Relaxed structures: Ta4Nb2C3

In Ta4Nb2C3, every Nb atom was replaced by Ti or Zr. Each began in the structure of Ta4Nb2C3, and the atoms and the lattice relaxed within its symmetry.

Ta4Nb2C3 (P31m), relaxed in AM05 (VASP):
{"group": "P31m", "cell": {"a": 5.361, "c": 4.927}, "sites": [["C", "3c", 0, 0.668, 0.9994], ["Nb", "2b", "1/3", "2/3", 0.2517], ["Ta", "1a", 0, 0, 0.2533], ["Ta", "3c", 0, 0.3336, 0.7484]]}

Ta4Nb2C3 (P31m), relaxed in r2SCAN+SOC (our DFT code):
{"group": "P31m", "cell": {"a": 5.398, "c": 4.955}, "sites": [["C", "3c", 0, 0.6684, 0.9986], ["Nb", "2b", "1/3", "2/3", 0.2531], ["Ta", "1a", 0, 0, 0.2534], ["Ta", "3c", 0, 0.3336, 0.7482]]}

Ta4Nb2C3 (P31m), relaxed in TM (VASP):
{"group": "P31m", "cell": {"a": 5.381, "c": 4.949}, "sites": [["C", "3c", 0, 0.6682, 0.999], ["Nb", "2b", "1/3", "2/3", 0.2522], ["Ta", "1a", 0, 0, 0.2532], ["Ta", "3c", 0, 0.3336, 0.7485]]}

Ta4Nb2C3 (P31m), relaxed in HSE06 (our DFT code):
{"group": "P31m", "cell": {"a": 5.383, "c": 4.944}, "sites": [["C", "3c", 0, 0.6679, 0.9993], ["Nb", "2b", "1/3", "2/3", 0.2516], ["Ta", "1a", 0, 0, 0.2531], ["Ta", "3c", 0, 0.3336, 0.7486]]}

Ta4Ti2C3 (P31m), relaxed in PBEsol (our DFT code):
{"group": "P31m", "cell": {"a": 5.311, "c": 4.895}, "sites": [["C", "3c", 0, 0.6674, 0.0037], ["Ta", "1a", 0, 0, 0.2542], ["Ta", "3c", 0, 0.3352, 0.7469], ["Ti", "2b", "1/3", "2/3", 0.247]]}

Ta4Ti2C3 (P31m), relaxed in r2SCAN+SOC (our DFT code):
{"group": "P31m", "cell": {"a": 5.344, "c": 4.919}, "sites": [["C", "3c", 0, 0.6678, 0.0032], ["Ta", "1a", 0, 0, 0.2538], ["Ta", "3c", 0, 0.3354, 0.7468], ["Ti", "2b", "1/3", "2/3", 0.2481]]}

Ta4Ti2C3 (P31m), relaxed in TM (VASP):
{"group": "P31m", "cell": {"a": 5.326, "c": 4.916}, "sites": [["C", "3c", 0, 0.6674, 0.0035], ["Ta", "1a", 0, 0, 0.2532], ["Ta", "3c", 0, 0.3352, 0.7468], ["Ti", "2b", "1/3", "2/3", 0.248]]}

Ta4Ti2C3 (P31m), relaxed in HSE06 (our DFT code):
{"group": "P31m", "cell": {"a": 5.333, "c": 4.915}, "sites": [["C", "3c", 0, 0.6671, 0.0041], ["Ta", "1a", 0, 0, 0.2538], ["Ta", "3c", 0, 0.3361, 0.747], ["Ti", "2b", "1/3", "2/3", 0.2464]]}

Ta4Zr2C3 (P31m), relaxed in PBEsol (our DFT code):
{"group": "P31m", "cell": {"a": 5.452, "c": 5.056}, "sites": [["C", "3c", 0, 0.6725, 0.9927], ["Ta", "1a", 0, 0, 0.2447], ["Ta", "3c", 0, 0.3311, 0.7532], ["Zr", "2b", "1/3", "2/3", 0.2587]]}

Ta4Zr2C3 (P31m), relaxed in AM05 (VASP):
{"group": "P31m", "cell": {"a": 5.445, "c": 5.055}, "sites": [["C", "3c", 0, 0.6723, 0.9928], ["Ta", "1a", 0, 0, 0.2441], ["Ta", "3c", 0, 0.3312, 0.7534], ["Zr", "2b", "1/3", "2/3", 0.2586]]}

Ta4Zr2C3 (P31m), relaxed in r2SCAN+SOC (our DFT code):
{"group": "P31m", "cell": {"a": 5.491, "c": 5.086}, "sites": [["C", "3c", 0, 0.673, 0.9922], ["Ta", "1a", 0, 0, 0.2444], ["Ta", "3c", 0, 0.3307, 0.7533], ["Zr", "2b", "1/3", "2/3", 0.2596]]}

Ta4Zr2C3 (P31m), relaxed in TM (VASP):
{"group": "P31m", "cell": {"a": 5.469, "c": 5.077}, "sites": [["C", "3c", 0, 0.6725, 0.9927], ["Ta", "1a", 0, 0, 0.2443], ["Ta", "3c", 0, 0.3308, 0.7533], ["Zr", "2b", "1/3", "2/3", 0.2589]]}

Ta4Zr2C3 (P31m), relaxed in HSE06 (our DFT code):
{"group": "P31m", "cell": {"a": 5.482, "c": 5.081}, "sites": [["C", "3c", 0, 0.673, 0.9929], ["Ta", "1a", 0, 0, 0.2432], ["Ta", "3c", 0, 0.3314, 0.7539], ["Zr", "2b", "1/3", "2/3", 0.2582]]}

Ta4Zr2C3 (P31m), held on the lattice of Ta4Nb2C3, relaxed in r2SCAN (our DFT code):
{"group": "P31m", "cell": {"a": 5.401, "c": 4.954}, "sites": [["C", "3c", 0, 0.6727, 0.9927], ["Ta", "1a", 0, 0, 0.2503], ["Ta", "3c", 0, 0.3303, 0.7491], ["Zr", "2b", "1/3", "2/3", 0.2622]]}

Ta4Zr2C3 (P31m), held on the lattice of Ta4Nb2C3, relaxed in PBEsol (our DFT code):
{"group": "P31m", "cell": {"a": 5.37, "c": 4.931}, "sites": [["C", "3c", 0, 0.6721, 0.9932], ["Ta", "1a", 0, 0, 0.25], ["Ta", "3c", 0, 0.3306, 0.7491], ["Zr", "2b", "1/3", "2/3", 0.2614]]}

Ta4Zr2C3 (P31m), held on the lattice of Ta4Nb2C3, relaxed in r2SCAN+SOC (our DFT code):
{"group": "P31m", "cell": {"a": 5.398, "c": 4.955}, "sites": [["C", "3c", 0, 0.6725, 0.9927], ["Ta", "1a", 0, 0, 0.2499], ["Ta", "3c", 0, 0.3302, 0.7491], ["Zr", "2b", "1/3", "2/3", 0.2623]]}

Ta4Zr2C3 (P31m), held on the lattice of Ta4Nb2C3, relaxed in TM (VASP):
{"group": "P31m", "cell": {"a": 5.381, "c": 4.949}, "sites": [["C", "3c", 0, 0.6721, 0.9932], ["Ta", "1a", 0, 0, 0.2496], ["Ta", "3c", 0, 0.3304, 0.7493], ["Zr", "2b", "1/3", "2/3", 0.2615]]}

Ta4Zr2C3 (P31m), held on the lattice of Ta4Nb2C3, relaxed in HSE06 (our DFT code):
{"group": "P31m", "cell": {"a": 5.383, "c": 4.944}, "sites": [["C", "3c", 0, 0.6724, 0.9935], ["Ta", "1a", 0, 0, 0.249], ["Ta", "3c", 0, 0.3306, 0.7495], ["Zr", "2b", "1/3", "2/3", 0.261]]}
